Relaxed structures: AgCu3O2

A uniaxial stress strained AgCu3O2 along [100]. Positive strain is tensile. Indices refer to the conventional cell of the ordered crystal (Cmce). The atoms and the rest of the lattice relaxed, so that the only stress is the imposed one.

AgCu3O2 (Cmce), relaxed in PBEsol (VASP) (doubtful):
{"group": "Cmce", "cell": {"a": 5.73, "b": 6.848, "c": 8.463}, "sites": [["Ag", "4b", 0, 0, 0.5], ["Cu", "4a", 0, 0, 0], ["Cu", "8e", 0.25, 0.209, 0.75], ["O", "8f", 0, 0.2217, 0.8819]]}

AgCu3O2 (Cmce), -2% uniaxial strain along [100], relaxed in PBEsol (VASP) (doubtful):
{"group": "Cmce", "cell": {"a": 5.616, "b": 6.912, "c": 8.524}, "sites": [["Ag", "4b", 0, 0, 0.5], ["Cu", "4a", 0, 0, 0], ["Cu", "8e", 0.25, 0.2084, 0.75], ["O", "8f", 0, 0.2215, 0.8851]]}

AgCu3O2 (Cmce), -1% uniaxial strain along [100], relaxed in PBEsol (VASP) (doubtful):
{"group": "Cmce", "cell": {"a": 5.674, "b": 6.883, "c": 8.489}, "sites": [["Ag", "4b", 0, 0, 0.5], ["Cu", "4a", 0, 0, 0], ["Cu", "8e", 0.25, 0.2087, 0.75], ["O", "8f", 0, 0.2216, 0.8836]]}

AgCu3O2 (Cmce), +1% uniaxial strain along [100], relaxed in PBEsol (VASP) (doubtful):
{"group": "Cmce", "cell": {"a": 5.788, "b": 6.808, "c": 8.441}, "sites": [["Ag", "4b", 0, 0, 0.5], ["Cu", "4a", 0, 0, 0], ["Cu", "8e", 0.25, 0.2092, 0.75], ["O", "8f", 0, 0.2217, 0.88]]}

AgCu3O2 (Cmce), +2% uniaxial strain along [100], relaxed in PBEsol (VASP) (doubtful):
{"group": "Cmce", "cell": {"a": 5.846, "b": 6.765, "c": 8.423}, "sites": [["Ag", "4b", 0, 0, 0.5], ["Cu", "4a", 0, 0, 0], ["Cu", "8e", 0.25, 0.2094, 0.75], ["O", "8f", 0, 0.2216, 0.8781]]}

AgCu3O2 (Cmce), +2% uniaxial strain along [100], other dimensions held, relaxed in PBEsol (VASP) (doubtful):
{"group": "Cmce", "cell": {"a": 5.846, "b": 6.85, "c": 8.459}, "sites": [["Ag", "4b", 0, 0, 0.5], ["Cu", "4a", 0, 0, 0], ["Cu", "8e", 0.25, 0.207, 0.75], ["O", "8f", 0, 0.2201, 0.8786]]}
